Relaxed structures: Ni6BSi2

One point defect at a time was put into Ni6BSi2: Si vacancy; Ni vacancy (12-fold site); Ni vacancy (13-fold site). The perfect cell has 27 atoms. Its lattice was held, and the atoms relaxed.

Ni6BSi2 (P31m), relaxed in r2SCAN:
{"group": "P31m", "cell": {"a": 6.069, "c": 2.821}, "sites": [["B", "1a", 0, 0, 0.4999], ["Ni", "3c", 0, 0.245, 0], ["Ni", "3c", 0, 0.6106, 0.5], ["Si", "2b", "1/3", "2/3", 0.0001]]}

Ni6BSi2 (P31m), relaxed in PBEsol:
{"group": "P31m", "cell": {"a": 6.071, "c": 2.808}, "sites": [["B", "1a", 0, 0, 0.4999], ["Ni", "3c", 0, 0.2454, 0], ["Ni", "3c", 0, 0.6113, 0.5], ["Si", "2b", "1/3", "2/3", 0.0001]]}

Ni6BSi2 (P31m), relaxed in r2SCAN+rVV10:
{"group": "P31m", "cell": {"a": 6.062, "c": 2.806}, "sites": [["B", "1a", 0, 0, 0.5001], ["Ni", "3c", 0, 0.3893, 0.5], ["Ni", "3c", 0, 0.7547, 0], ["Si", "2b", "1/3", "2/3", 0.9999]]}

A neutral Si vacancy in Ni6BSi2 (P31m), 27-atom cell, relaxed in r2SCAN:
{"group": "R3", "cell": {"a": 10.512, "c": 8.464}, "sites": [["B", "9b", 0.0063, 0.3461, 0.4997], ["Ni", "9b", 0.075, 0.4895, 0.0002], ["Ni", "9b", 0.0809, 0.4975, 0.3215], ["Ni", "9b", 0.0818, 0.2501, 0.011], ["Ni", "9b", 0.1883, 0.1197, 0.8351], ["Ni", "9b", 0.1973, 0.7437, 0.8373], ["Ni", "9b", 0.1993, 0.1308, 0.4915], ["Si", "3a", 0, 0, 0.03], ["Si", "3a", 0, 0, 0.6484], ["Si", "9b", 0.0047, 0.6683, 0.3331]]}

A neutral Si vacancy in Ni6BSi2 (P31m), 27-atom cell, relaxed in PBEsol:
{"group": "R3", "cell": {"a": 10.516, "c": 8.424}, "sites": [["B", "9b", 0.0033, 0.3453, 0.8328], ["Ni", "9b", 0.0739, 0.4915, 0.6543], ["Ni", "9b", 0.078, 0.4943, 0.3365], ["Ni", "9b", 0.0834, 0.5003, 0.0081], ["Ni", "9b", 0.1858, 0.1184, 0.1546], ["Ni", "9b", 0.1973, 0.1282, 0.836], ["Ni", "9b", 0.2019, 0.7425, 0.1734], ["Si", "3a", 0, 0, 0.3394], ["Si", "3a", 0, 0, 0.6721], ["Si", "9b", 0.0017, 0.6641, 0.6673]]}

A neutral Si vacancy in Ni6BSi2 (P31m), 27-atom cell, relaxed in r2SCAN+rVV10:
{"group": "R3", "cell": {"a": 10.5, "c": 8.418}, "sites": [["B", "9b", 0.0053, 0.3266, 0.833], ["Ni", "9b", 0.0749, 0.4899, 0.9989], ["Ni", "9b", 0.0814, 0.4979, 0.3228], ["Ni", "9b", 0.0823, 0.2504, 0.011], ["Ni", "9b", 0.1901, 0.1208, 0.836], ["Ni", "9b", 0.1969, 0.129, 0.4901], ["Ni", "9b", 0.1979, 0.7434, 0.8374], ["Si", "3a", 0, 0, 0.0292], ["Si", "3a", 0, 0, 0.6515], ["Si", "9b", 0.0051, 0.6686, 0.3328]]}

A neutral Ni vacancy (12-fold site) in Ni6BSi2 (P31m), 27-atom cell, relaxed in r2SCAN (doubtful: the result may have an error that comes from the set-up or the analysis):
26
Lattice="6.0688 0 2.8214 -3.0344 5.2558 2.8214 -3.0344 -5.2558 2.8214" pbc="T T T"
Ni -1.237 -2.028 1.368
B -0.042 0.073 1.403
Ni 2.375 0.058 1.368
Ni -1.167 2.022 1.407
Ni 0.728 -1.26 2.729
Ni -2.293 -3.97 2.764
Ni 4.585 0.001 2.764
Si -2.969 -1.789 2.916
Ni -1.494 -0.014 2.879
Ni 0.759 1.286 2.879
Si 3.033 1.677 2.916
Ni -2.297 3.979 2.862
Ni -3.786 -0.041 4.174
Ni -1.196 2.072 4.177
Ni 1.928 3.258 4.174
Ni 1.779 -3.082 4.326
Ni -0.986 -2.044 4.34
Ni 2.263 -0.168 4.34
B 0.047 -0.081 4.271
Si -2.998 -1.725 5.621
Ni -1.467 0.048 5.639
Ni 0.692 1.294 5.639
Si 2.993 1.734 5.621
Si -3.031 1.786 5.582
Si -0.032 3.518 5.582
B 0.034 -0.058 7.008

A neutral Ni vacancy (12-fold site) in Ni6BSi2 (P31m), 27-atom cell, relaxed in PBEsol (doubtful: the result may have an error that comes from the set-up or the analysis):
26
Lattice="6.0714 0 2.808 -3.0357 5.258 2.808 -3.0357 -5.258 2.808" pbc="T T T"
Ni -1.236 -2.017 1.358
B -0.046 0.08 1.394
Ni 2.365 0.062 1.358
Ni -1.165 2.018 1.403
Ni -2.299 -3.973 2.734
Ni 0.726 -1.258 2.712
Ni 4.59 0.005 2.734
Si -2.968 -1.793 2.899
Ni -1.495 -0.015 2.873
Ni 0.76 1.287 2.873
Si 3.037 1.674 2.899
Ni -2.295 3.975 2.854
Ni -3.795 -0.053 4.15
Ni 1.944 3.26 4.15
Ni -1.196 2.071 4.162
Ni 1.773 -3.07 4.3
Ni -0.981 -2.037 4.327
Ni 2.255 -0.168 4.327
B 0.052 -0.089 4.264
Si -2.997 -1.727 5.603
Ni -1.475 0.054 5.619
Ni 0.691 1.304 5.619
Si 2.994 1.732 5.603
Si -3.04 1.79 5.555
Si -0.03 3.527 5.555
B 0.051 -0.089 6.957

A neutral Ni vacancy (12-fold site) in Ni6BSi2 (P31m), 27-atom cell, relaxed in r2SCAN+rVV10 (doubtful: the result may have an error that comes from the set-up or the analysis):
26
Lattice="6.0621 0 2.806 -3.031 5.2499 2.806 -3.031 -5.2499 2.806" pbc="T T T"
Ni -1.236 -2.021 1.361
B -0.044 0.076 1.395
Ni 2.368 0.06 1.361
Ni -1.166 2.02 1.401
Ni -2.292 -3.964 2.743
Ni 0.727 -1.259 2.714
Ni 4.579 0.003 2.743
Ni -2.293 3.972 2.848
Si -2.968 -1.787 2.899
Ni -1.493 -0.014 2.867
Ni 0.758 1.286 2.867
Si 3.031 1.677 2.899
Ni -3.783 -0.044 4.152
Ni -1.195 2.069 4.157
Ni 1.93 3.254 4.152
Ni 1.775 -3.074 4.299
Ni -0.988 -2.042 4.315
Ni 2.263 -0.165 4.315
B 0.051 -0.089 4.255
Si -3.03 1.784 5.55
Si -0.03 3.517 5.55
Si -2.994 -1.724 5.594
Ni -1.469 0.049 5.61
Ni 0.692 1.297 5.61
Si 2.99 1.731 5.594
B 0.041 -0.072 6.961

A neutral Ni vacancy (13-fold site) in Ni6BSi2 (P31m), 27-atom cell, relaxed in r2SCAN:
26
Lattice="6.0688 0 2.8214 -3.0344 5.2558 2.8214 -3.0344 -5.2558 2.8214" pbc="T T T"
Ni -1.126 -2.07 1.421
B 0.078 -0.135 1.415
Ni 2.356 -0.06 1.421
Ni -1.476 0.029 2.728
Ni 0.713 1.293 2.728
Ni -2.28 3.949 2.749
Si -2.98 1.759 2.781
Si -0.033 3.46 2.781
Ni -2.31 -3.967 2.89
Si -0.021 -3.518 2.871
Si 3.057 -1.741 2.871
Ni 0.748 -1.296 2.921
Ni 4.59 0.017 2.89
Ni 1.862 -3.224 4.246
Ni -1.25 -2.011 4.228
Ni -3.686 -0.015 4.216
B -0.056 0.096 4.216
Ni 2.367 0.077 4.228
Ni -1.182 2.047 4.245
Ni 1.856 3.185 4.216
Si 0.019 -3.484 5.627
Si 3.008 -1.759 5.627
Ni 0.727 -1.26 5.615
Ni -1.498 0.002 5.67
Ni 0.747 1.298 5.67
B -0.016 0.029 7.066

A neutral Ni vacancy (13-fold site) in Ni6BSi2 (P31m), 27-atom cell, relaxed in PBEsol:
26
Lattice="6.0714 0 2.808 -3.0357 5.258 2.808 -3.0357 -5.258 2.808" pbc="T T T"
Ni -1.127 -2.067 1.413
B 0.079 -0.138 1.408
Ni 2.353 -0.058 1.413
Ni -1.477 0.028 2.717
Ni 0.714 1.294 2.717
Ni -2.28 3.948 2.731
Si -2.976 1.761 2.763
Si -0.037 3.458 2.763
Ni -2.314 -3.966 2.88
Si -0.022 -3.52 2.853
Si 3.059 -1.741 2.853
Ni 0.75 -1.3 2.907
Ni 4.592 0.021 2.88
Ni 1.865 -3.229 4.219
Ni -1.244 -2.014 4.209
Ni -3.693 -0.008 4.196
B -0.053 0.093 4.197
Ni 2.366 0.07 4.209
Ni -1.18 2.044 4.229
Ni 1.853 3.194 4.196
Si 0.025 -3.484 5.61
Si 3.005 -1.764 5.61
Ni 0.727 -1.259 5.593
Ni -1.503 -0.001 5.639
Ni 0.752 1.301 5.639
B -0.02 0.035 7.033

A neutral Ni vacancy (13-fold site) in Ni6BSi2 (P31m), 27-atom cell, relaxed in r2SCAN+rVV10:
26
Lattice="6.0621 0 2.806 -3.031 5.2499 2.806 -3.031 -5.2499 2.806" pbc="T T T"
Ni -1.128 -2.067 1.412
B 0.076 -0.132 1.407
Ni 2.354 -0.057 1.412
Ni -1.476 0.029 2.715
Ni 0.713 1.293 2.715
Ni -2.277 3.943 2.733
Si -2.974 1.757 2.763
Si -0.035 3.454 2.763
Ni -2.309 -3.96 2.875
Si -0.021 -3.514 2.853
Si 3.053 -1.739 2.853
Ni 0.749 -1.297 2.901
Ni 4.584 0.019 2.875
Ni 1.86 -3.221 4.22
Ni -1.244 -2.011 4.206
Ni -3.683 -0.011 4.194
B -0.053 0.092 4.194
Ni 2.363 0.072 4.206
Ni -1.18 2.044 4.224
Ni 1.851 3.184 4.194
Si 0.022 -3.48 5.602
Si 3.003 -1.759 5.602
Ni 0.728 -1.26 5.588
Ni -1.498 0 5.637
Ni 0.749 1.298 5.637
B -0.018 0.031 7.028
